Cubic Hf6AlSn from first principles

This crystal was built from Zr6AlSn (Pm-3; itself made from Nb3Sn by substitution) by replacing Zr by Hf.

The geometry is from r2SCAN (VASP, 450 eV cutoff) under symmetry constraints. Values from PBEsol (VASP) and the machine-learned potential PET-OMat-S follow a separate relaxation.

Computing times, on virtual CPUs of a shared Intel Xeon server
Method | k-points | One run
r2SCAN (VASP) | 6×6×6 | not given
r2SCAN (GPAW) | 6×6×6 | 5.3 min on 2 CPUs
PBEsol (VASP) | 6×6×6 | not given
rSCAN (GPAW) | 6×6×6 | 5.3 min on 2 CPUs
PET-OMat-S | n/a | under 1 s on 1 CPU
One run is the wall time to compute the 8-atom cell from scratch, at fixed geometry with those k-points, plus any analysis of its bands, orbitals and charges, which differs between methods.

The density of states is a broadened average over interpolated bands, and can be 20% or more from the value at the Fermi level itself.

Cubic, Pm-3 (No. 200), with a = 5.517 Å
Al 1a (0, 0, 0)
Hf 6f (0, 1/2, 0.247)
Sn 1b (1/2, 1/2, 1/2)

Property | r2SCAN | PBEsol | PET-OMat-S
Formation energy (eV/atom) | −0.195 | −0.213 | −0.179
Volume per atom (Å³) | 21.00 | 20.46 | 21.23
Bulk modulus (GPa) | n/a | n/a | 106
Density of states within 0.4 eV of E_F (states/eV per atom) | 1.03 | 1.08 | n/a

It has no band gap in r2SCAN, and the states at the Fermi level are mainly Hf d.

At 0 K, PET-OMat-S finds no imaginary vibration in a supercell of 64 atoms.